Crystal record: Ta5Mo (P-3m1)

The starting structure is a calculated one from the Alexandria database (agm003203966).

How was it computed?
The geometry is from r2SCAN (our DFT code, 500 eV cutoff) under symmetry constraints. Single-point runs followed with the hybrid HSE06 (our DFT code). Values from PBEsol (our DFT code) and the machine-learned potential PET-OMat-S follow a separate relaxation.

Computing times, on virtual CPUs of a shared AMD EPYC server
Method | k-points | One run
r2SCAN (our DFT code) | 9×9×7 | 52 s on 1 CPU
r2SCAN (VASP) | 9×9×7 | not given
PBEsol (our DFT code) | 9×9×7 | 41 s on 1 CPU
OFR2 (VASP) | 9×9×7 | not given
r2SCAN+SOC (our DFT code) | 9×9×7 | 2.2 min on 1 CPU
r2SCAN-L (VASP) | 9×9×7 | not given
HSE06 (our DFT code) | 9×9×7 | 64 s on 8 CPUs
PET-OMat-S | n/a | under 1 s on 1 CPU
PBEsol+DMFT (w2dynamics) | 8×8×6 | not given
One run is the wall time to compute the 6-atom cell from scratch, at fixed geometry with those k-points, plus any analysis of its bands, orbitals and charges, which differs between methods. DMFT's k-points and times are for primitive cells, which can have fewer atoms, and one run covers its bands and all the iterations of its loop.

HSE06 tends to make a metal's bands too wide and its moments too large, so a GGA is often nearer to measurement. The density of states is a broadened average over interpolated bands, and can be 20% or more from the value at the Fermi level itself.

Where are the atoms?
The crystal is trigonal (P-3m1). Its primitive cell in POSCAR format:
Ta5Mo
1.0
4.6319 0 0
-2.3159 4.0113 0
0 0 5.6777
Mo Ta
1 5
Direct
0 0 0.5
0 0 0
0.3333 0.6667 0.1545
0.6667 0.3333 0.8455
0.3333 0.6667 0.6553
0.6667 0.3333 0.3447

What does the calculation predict?
Property | Method and value
Formation energy (eV/atom) | r2SCAN gives −0.051, PBEsol gives −0.049, PET-OMat-S gives −0.047
Volume per atom (Å³) | r2SCAN gives 17.58, PBEsol gives 17.20, PET-OMat-S gives 17.81
Bulk modulus (GPa) | PBEsol gives 218, PET-OMat-S gives 194
Density of states at E_F (states/eV per atom) | r2SCAN gives 1.06, HSE06 gives 0.90, PBEsol gives 1.07
Shear modulus (GPa) | PBEsol gives 68, PET-OMat-S gives 39
Debye temperature from elasticity (K) | PBEsol gives 266, PET-OMat-S gives 205
Highest phonon at Γ (cm⁻¹) | PBEsol gives 202, PET-OMat-S gives 183

It has no band gap in r2SCAN, and the states at the Fermi level are mainly Ta d. It has none in HSE06 either. Dynamical mean-field theory (PBEsol+DMFT in w2dynamics; U = 3.2 eV and J = 0.53 eV on Mo d) describes the paramagnet at 600 K. Such results depend on U and J. The paramagnet is a Fermi liquid. It has a mass enhancement of 1.0 and no large unscreened d moment.

What is known of its stability?
At 0 K, PBEsol finds no imaginary vibration at the zone centre.